Relaxed structures: Sr2IrZn

In Sr2IrZn, one Sr atom in 14 (site 1 of 2) was replaced by Zr or La. All runs used one cell of 28 atoms, in which the atoms and the lattice relaxed.

Zr substituting for Sr (site 1 of 2) in Sr2IrZn (R3m), 1 in 14, relaxed in r2SCAN:
{"group": "R3", "cell": {"a": 11.474, "c": 23.719}, "sites": [["Ir", "3a", 0, 0, 0.6987], ["Ir", "9b", 0.0442, 0.2239, 0.364], ["Ir", "9b", 0.1481, 0.7212, 0.7021], ["Sr", "3a", 0, 0, 0.456], ["Sr", "9b", 0.0472, 0.2332, 0.1197], ["Sr", "9b", 0.0542, 0.2437, 0.9506], ["Sr", "9b", 0.1382, 0.7143, 0.2836], ["Sr", "9b", 0.1443, 0.7087, 0.4506], ["Zn", "3a", 0, 0, 0.0333], ["Zn", "9b", 0.0422, 0.2372, 0.6994], ["Zn", "9b", 0.1355, 0.7155, 0.0373], ["Zr", "3a", 0, 0, 0.3125]]}

Zr substituting for Sr (site 1 of 2) in Sr2IrZn (R3m), 1 in 14, relaxed in PBEsol:
{"group": "R3", "cell": {"a": 11.425, "c": 22.977}, "sites": [["Ir", "3a", 0, 0, 0.3016], ["Ir", "9b", 0.0547, 0.8147, 0.9647], ["Ir", "9b", 0.1536, 0.4426, 0.3025], ["Sr", "3a", 0, 0, 0.5432], ["Sr", "9b", 0.0415, 0.811, 0.2155], ["Sr", "9b", 0.0469, 0.8044, 0.3836], ["Sr", "9b", 0.1439, 0.4231, 0.7166], ["Sr", "9b", 0.1479, 0.4343, 0.5461], ["Zn", "3a", 0, 0, 0.9671], ["Zn", "9b", 0.049, 0.8024, 0.6292], ["Zn", "9b", 0.1375, 0.4295, 0.9674], ["Zr", "3a", 0, 0, 0.6889]]}

La substituting for Sr (site 1 of 2) in Sr2IrZn (R3m), 1 in 14, relaxed in r2SCAN:
{"group": "R3", "cell": {"a": 11.499, "c": 23.915}, "sites": [["Ir", "3a", 0, 0, 0.2994], ["Ir", "9b", 0.0528, 0.8136, 0.9643], ["Ir", "9b", 0.1494, 0.4365, 0.3011], ["La", "3a", 0, 0, 0.7037], ["Sr", "3a", 0, 0, 0.5471], ["Sr", "9b", 0.0432, 0.8098, 0.2157], ["Sr", "9b", 0.0452, 0.8068, 0.3816], ["Sr", "9b", 0.1443, 0.4308, 0.5479], ["Sr", "9b", 0.1447, 0.4279, 0.7146], ["Zn", "3a", 0, 0, 0.9649], ["Zn", "9b", 0.0491, 0.8041, 0.6293], ["Zn", "9b", 0.1394, 0.4295, 0.9662]]}

La substituting for Sr (site 1 of 2) in Sr2IrZn (R3m), 1 in 14, relaxed in PBEsol:
{"group": "R3", "cell": {"a": 11.445, "c": 23.193}, "sites": [["Ir", "3a", 0, 0, 0.7003], ["Ir", "9b", 0.0462, 0.2298, 0.3656], ["Ir", "9b", 0.147, 0.7198, 0.7023], ["La", "3a", 0, 0, 0.2954], ["Sr", "3a", 0, 0, 0.4537], ["Sr", "9b", 0.0466, 0.2356, 0.1196], ["Sr", "9b", 0.0506, 0.239, 0.9515], ["Sr", "9b", 0.1394, 0.7116, 0.2844], ["Sr", "9b", 0.1434, 0.7096, 0.4515], ["Zn", "3a", 0, 0, 0.0351], ["Zn", "9b", 0.0426, 0.2371, 0.7003], ["Zn", "9b", 0.1374, 0.7158, 0.0376]]}
